Relaxed structures: HgZn2Se3

In HgZn2Se3, one Se atom in 18 (site 2 of 3) was replaced by S or As. All runs used one cell of 36 atoms, in which the atoms and the lattice relaxed.

HgZn2Se3 (Cc), relaxed in r2SCAN:
{"group": "Cc", "cell": {"a": 7.129, "b": 12.399, "c": 7.11, "beta": 109.1}, "sites": [["Hg", "4a", 0.4993, 0.4126, 0.4993], ["Se", "4a", 0.1047, 0.4183, 0.3683], ["Se", "4a", 0.1366, 0.2628, 0.8707], ["Se", "4a", 0.1396, 0.0945, 0.3948], ["Zn", "4a", 0.0016, 0.417, 0.0021], ["Zn", "4a", 0.0023, 0.2544, 0.5036]]}

S substituting for Se (site 2 of 3) in HgZn2Se3 (Cc), 1 in 18, relaxed in r2SCAN:
36
Lattice="-1.2314 -6.1851 -6.7004 -1.2248 6.1863 -6.7027 9.4357 0.0063 -6.6909" pbc="T T T"
Se 7.061 1.182 -17.464
Hg 5.812 -1.074 -16.767
Se 2.129 1.025 -14.27
Se 5.931 3.253 -14.26
Se 5.914 -1.171 -14.11
Zn 4.665 -3.142 -13.383
Zn 1.099 -1.025 -13.37
Hg 4.647 1.077 -13.413
Se 8.104 -1.016 -10.954
Se 4.76 -3.248 -10.915
Se 0.98 -1.02 -10.907
Se 1.195 2.938 -10.942
Se 8.343 2.939 -10.887
Se 4.538 5.184 -10.932
Se 4.731 1.174 -10.758
Zn 3.489 -5.153 -10.023
Zn 7.055 -3.028 -10.022
Hg 3.492 -1.072 -10.048
Zn -0.05 1.032 -10.033
Zn 7.061 1.026 -10.049
Zn 3.488 3.152 -10.039
Zn -0.048 -3.029 -9.922
S 0.039 -2.936 -7.562
Se -0.175 0.996 -7.58
Se 6.943 1.011 -7.588
Se 3.599 3.262 -7.571
Se 3.541 -1.165 -7.393
Se 0.005 5.03 -7.396
Hg -1.216 -5.054 -6.722
Zn 2.244 -3.131 -6.712
Zn -1.171 -1.096 -6.727
Zn 5.88 -1.027 -6.685
Hg 2.324 1.104 -6.683
Zn -1.21 3.033 -6.662
Se 2.391 1.184 -4.025
Hg 1.161 -1.084 -3.346

S substituting for Se (site 2 of 3) in HgZn2Se3 (Cc), 1 in 18, relaxed in PBEsol:
36
Lattice="-1.2183 -6.1426 -6.659 -1.2124 6.144 -6.6613 9.3801 0.0058 -6.6573" pbc="T T T"
Se 7.025 1.165 -17.364
Hg 5.788 -1.069 -16.66
Se 2.131 1.02 -14.186
Se 5.901 3.226 -14.181
Se 5.883 -1.154 -14.027
Zn 4.644 -3.119 -13.308
Zn 1.104 -1.017 -13.291
Hg 4.627 1.074 -13.326
Se 4.734 -3.221 -10.855
Se 8.065 -1.011 -10.895
Se 1.192 2.923 -10.881
Se 4.523 5.146 -10.87
Se 0.985 -1.016 -10.843
Se 8.295 2.924 -10.829
Se 4.705 1.157 -10.694
Zn 3.477 -5.12 -9.967
Zn 7.016 -3.01 -9.97
Hg 3.475 -1.07 -9.981
Zn -0.04 1.024 -9.974
Zn 7.026 1.017 -9.995
Zn 3.472 3.129 -9.984
Zn -0.042 -3.011 -9.862
S 0.04 -2.923 -7.517
Se -0.165 0.991 -7.534
Se 6.911 1.007 -7.548
Se 3.578 3.234 -7.53
Se 0.007 5.004 -7.353
Se 3.521 -1.15 -7.35
Hg -1.201 -5.015 -6.676
Zn 2.231 -3.108 -6.677
Zn -1.155 -1.089 -6.688
Zn 5.852 -1.018 -6.651
Hg 2.313 1.097 -6.639
Zn -1.199 3.014 -6.623
Se 2.376 1.168 -4.004
Hg 1.155 -1.079 -3.321

As substituting for Se (site 2 of 3) in HgZn2Se3 (Cc), 1 in 18, relaxed in r2SCAN:
36
Lattice="-1.2387 -6.2023 -6.7203 -1.2177 6.1999 -6.722 9.437 0.017 -6.7105" pbc="T T T"
Se 7.041 1.162 -17.534
Hg 5.838 -1.075 -16.787
Se 2.145 1.02 -14.327
Se 5.915 3.249 -14.302
Se 5.891 -1.172 -14.131
Zn 1.086 -1.026 -13.451
Zn 4.659 -3.168 -13.41
Hg 4.643 1.072 -13.436
Zn 8.21 3.063 -13.404
Se 0.973 -1.009 -10.995
Se 4.555 5.186 -10.951
Se 4.746 -3.252 -10.94
Se 8.083 -1.001 -10.935
Se 1.214 2.942 -10.935
Se 8.309 2.94 -10.947
Se 4.724 1.169 -10.781
Zn 3.475 -5.169 -10.069
Zn 7.053 -3.058 -10.052
Hg 3.452 -1.081 -10.076
Zn -0.08 1.025 -10.074
Zn -0.07 -3.042 -10.018
Zn 7.047 1.037 -10.018
Zn 3.504 3.157 -10.043
As 0.083 -2.856 -7.629
Se -0.188 1.024 -7.609
Se 6.964 1.012 -7.568
Se 3.599 3.252 -7.581
Se 3.586 -1.179 -7.424
Se -0.015 5.04 -7.405
Hg -1.098 -4.926 -6.829
Zn 2.285 -3.143 -6.68
Zn -1.197 -1.049 -6.688
Zn 5.908 -1.015 -6.688
Hg 2.318 1.058 -6.741
Se 2.389 1.163 -4.087
Hg 1.157 -1.084 -3.33

As substituting for Se (site 2 of 3) in HgZn2Se3 (Cc), 1 in 18, relaxed in PBEsol:
36
Lattice="-1.2245 -6.1592 -6.6788 -1.2081 6.1574 -6.68 9.3785 0.0132 -6.6748" pbc="T T T"
Se 7.001 1.143 -17.432
Hg 5.805 -1.075 -16.68
Se 2.146 1.015 -14.242
Se 5.88 3.222 -14.221
Se 5.859 -1.158 -14.048
Zn 1.092 -1.017 -13.372
Hg 4.622 1.064 -13.351
Zn 4.635 -3.144 -13.334
Zn 8.162 3.043 -13.332
Se 4.719 -3.226 -10.879
Se 0.978 -1.007 -10.928
Se 8.042 -0.997 -10.874
Se 1.207 2.925 -10.87
Se 8.256 2.922 -10.889
Se 4.534 5.148 -10.888
Se 4.696 1.152 -10.718
Zn 3.461 -5.135 -10.011
Zn -0.066 -3.025 -9.962
Zn 7.012 -3.04 -9.997
Hg 3.437 -1.076 -10.01
Zn -0.069 1.014 -10.012
Zn 7.009 1.027 -9.963
Zn 3.484 3.132 -9.985
As 0.084 -2.841 -7.584
Se -0.178 1.018 -7.562
Se 6.931 1.007 -7.526
Se 3.575 3.223 -7.538
Se 3.562 -1.167 -7.381
Se -0.013 5.017 -7.361
Hg -1.094 -4.902 -6.766
Zn 5.874 -1.008 -6.654
Hg 2.306 1.05 -6.694
Zn 2.275 -3.126 -6.642
Zn -1.182 -1.039 -6.647
Se 2.371 1.147 -4.064
Hg 1.152 -1.08 -3.307
